Relaxed structures: BaAg2InSe4

Films of BaAg2InSe4 with (100) faces were cut to different thicknesses. Each has the bulk's composition, and bare surfaces. Indices refer to the conventional cell of the ordered crystal (I-42m). The in-plane lattice was held at the bulk's, and all atoms relaxed.

The (100) surface of BaAg2InSe4 (I-42m), 3.6 Å film, relaxed in r2SCAN:
8
Lattice="7.2738 0 0 0 8.2904 0 0 0 15.9844" pbc="T T F"
Se 5.199 1.619 6.673
Se 2.075 6.672 6.673
In 3.637 0 7.992
Ag 0 1.403 7.992
Ba 3.637 4.145 7.992
Ag 0 6.888 7.992
Se 2.075 1.619 9.311
Se 5.199 6.672 9.311

The (100) surface of BaAg2InSe4 (I-42m), 3.6 Å film, relaxed in PBEsol:
8
Lattice="7.1852 0 0 0 8.1366 0 0 0 15.9844" pbc="T T F"
Se 5.149 1.602 6.66
Se 2.036 6.535 6.66
In 3.593 0 7.992
Ag 0 1.387 7.992
Ba 3.593 4.068 7.992
Ag 0 6.749 7.992
Se 2.036 1.602 9.324
Se 5.149 6.535 9.324

The (100) surface of BaAg2InSe4 (I-42m), 7.2 Å film, relaxed in r2SCAN:
16
Lattice="7.2738 0 0 0 8.2904 0 0 0 19.5771" pbc="T T F"
Se 5.135 1.635 6.456
Se 2.138 6.656 6.456
In 3.637 0 7.741
Ba 3.637 4.145 7.974
Ag 6.98 1.432 8.157
Ag 0.294 6.858 8.157
Se 1.999 1.414 9.281
Se 5.275 6.877 9.281
Se 5.636 2.732 10.296
Se 1.638 5.559 10.296
Ag 3.343 2.713 11.42
Ag 3.931 5.577 11.42
Ba 0 0 11.604
In 0 4.145 11.836
Se 1.498 2.51 13.121
Se 5.775 5.78 13.121

The (100) surface of BaAg2InSe4 (I-42m), 7.2 Å film, relaxed in PBEsol:
16
Lattice="7.1852 0 0 0 8.1366 0 0 0 19.5771" pbc="T T F"
Se 5.092 1.634 6.461
Se 2.093 6.503 6.461
In 3.593 0 7.727
Ba 3.593 4.068 7.995
Ag 6.843 1.411 8.226
Ag 0.342 6.726 8.226
Se 1.957 1.389 9.286
Se 5.228 6.748 9.286
Se 5.55 2.679 10.291
Se 1.636 5.457 10.291
Ag 3.251 2.658 11.351
Ag 3.934 5.479 11.351
Ba 0 0 11.582
In 0 4.068 11.85
Se 1.499 2.435 13.116
Se 5.686 5.702 13.116

The (100) surface of BaAg2InSe4 (I-42m), 10.8 Å film, relaxed in r2SCAN:
24
Lattice="7.2738 0 0 0 8.2904 0 0 0 23.1698" pbc="T T F"
Se 5.175 1.565 6.475
Se 2.099 6.725 6.475
In 3.637 0 7.822
Ba 3.637 4.145 7.952
Ag 7.107 1.43 8.076
Ag 0.166 6.86 8.076
Se 2.065 1.493 9.334
Se 5.209 6.797 9.334
Se 5.726 2.682 10.114
Se 1.547 5.609 10.114
Ba 0 0 11.585
Ag 3.637 2.582 11.585
In 0 4.145 11.585
Ag 3.637 5.709 11.585
Se 1.547 2.682 13.056
Se 5.726 5.609 13.056
Se 5.209 1.493 13.836
Se 2.065 6.797 13.836
Ag 0.166 1.43 15.093
Ag 7.107 6.86 15.093
Ba 3.637 4.145 15.218
In 3.637 0 15.348
Se 2.099 1.565 16.695
Se 5.175 6.725 16.695

The (100) surface of BaAg2InSe4 (I-42m), 10.8 Å film, relaxed in PBEsol:
24
Lattice="7.1852 0 0 0 8.1366 0 0 0 23.1698" pbc="T T F"
Se 5.136 1.535 6.532
Se 2.049 6.601 6.532
In 3.593 0 7.897
Ba 3.593 4.068 7.998
Ag 7.031 1.406 8.137
Ag 0.154 6.73 8.137
Se 2.04 1.501 9.406
Se 5.146 6.635 9.406
Se 5.645 2.613 10.11
Se 1.54 5.523 10.11
Ba 0 0 11.585
Ag 3.593 2.56 11.585
In 0 4.068 11.585
Ag 3.593 5.577 11.585
Se 1.54 2.613 13.06
Se 5.645 5.523 13.06
Se 5.146 1.501 13.764
Se 2.04 6.635 13.764
Ag 0.154 1.406 15.032
Ag 7.031 6.73 15.032
Ba 3.593 4.068 15.172
In 3.593 0 15.273
Se 2.049 1.535 16.638
Se 5.136 6.601 16.638
